Relaxed structures: HfNiSn

In HfNiSn, one Sn atom in 8 was replaced by Al, In or Sb. All runs used one cell of 24 atoms, in which the atoms and the lattice relaxed.

Al substituting for Sn in HfNiSn (F-43m), 1 in 8, relaxed in r2SCAN (VASP):
{"group": "F-43m", "cell": {"a": 12.107}, "sites": [["Al", "4d", 0.25, 0.25, 0.75], ["Hf", "4a", 0, 0, 0], ["Hf", "4b", 0, 0, 0.5], ["Hf", "24g", 0.0039, 0.25, 0.75], ["Ni", "16e", 0.1246, 0.1246, 0.3754], ["Ni", "16e", 0.127, 0.127, 0.873], ["Sn", "4c", 0.25, 0.25, 0.25], ["Sn", "24f", 0, 0, 0.2499]]}

Al substituting for Sn in HfNiSn (F-43m), 1 in 8, relaxed in LDA (VASP):
{"group": "F-43m", "cell": {"a": 11.935}, "sites": [["Al", "4d", 0.25, 0.25, 0.75], ["Hf", "4a", 0, 0, 0], ["Hf", "4b", 0, 0, 0.5], ["Hf", "24g", 0.0033, 0.25, 0.75], ["Ni", "16e", 0.1246, 0.1246, 0.3754], ["Ni", "16e", 0.127, 0.127, 0.873], ["Sn", "4c", 0.25, 0.25, 0.25], ["Sn", "24f", 0, 0, 0.2499]]}

In substituting for Sn in HfNiSn (F-43m), 1 in 8, relaxed in r2SCAN (VASP):
{"group": "F-43m", "cell": {"a": 12.152}, "sites": [["Hf", "4a", 0, 0, 0], ["Hf", "4b", 0, 0, 0.5], ["Hf", "24g", 0.0011, 0.25, 0.75], ["In", "4d", 0.25, 0.25, 0.75], ["Ni", "16e", 0.124, 0.124, 0.876], ["Ni", "16e", 0.1247, 0.1247, 0.3753], ["Sn", "4c", 0.25, 0.25, 0.25], ["Sn", "24f", 0, 0, 0.2501]]}

In substituting for Sn in HfNiSn (F-43m), 1 in 8, relaxed in LDA (VASP):
{"group": "F-43m", "cell": {"a": 11.976}, "sites": [["Hf", "4a", 0, 0, 0], ["Hf", "4b", 0, 0, 0.5], ["Hf", "24g", 0.0009, 0.25, 0.75], ["In", "4d", 0.25, 0.25, 0.75], ["Ni", "16e", 0.124, 0.124, 0.876], ["Ni", "16e", 0.1247, 0.1247, 0.3753], ["Sn", "4c", 0.25, 0.25, 0.25], ["Sn", "24f", 0, 0, 0.2502]]}

Sb substituting for Sn in HfNiSn (F-43m), 1 in 8, relaxed in r2SCAN (VASP):
{"group": "F-43m", "cell": {"a": 12.134}, "sites": [["Hf", "4a", 0, 0, 0], ["Hf", "4b", 0, 0, 0.5], ["Hf", "24g", 0.0016, 0.25, 0.25], ["Ni", "16e", 0.1253, 0.1253, 0.3748], ["Ni", "16e", 0.1258, 0.1258, 0.8742], ["Sb", "4d", 0.25, 0.25, 0.75], ["Sn", "4c", 0.25, 0.25, 0.25], ["Sn", "24f", 0, 0, 0.2503]]}

Sb substituting for Sn in HfNiSn (F-43m), 1 in 8, relaxed in LDA (VASP):
{"group": "F-43m", "cell": {"a": 11.963}, "sites": [["Hf", "4a", 0, 0, 0], ["Hf", "4b", 0, 0, 0.5], ["Hf", "24g", 0.0015, 0.25, 0.25], ["Ni", "16e", 0.1252, 0.1252, 0.3748], ["Ni", "16e", 0.1258, 0.1258, 0.8742], ["Sb", "4d", 0.25, 0.25, 0.75], ["Sn", "4c", 0.25, 0.25, 0.25], ["Sn", "24f", 0, 0, 0.2503]]}
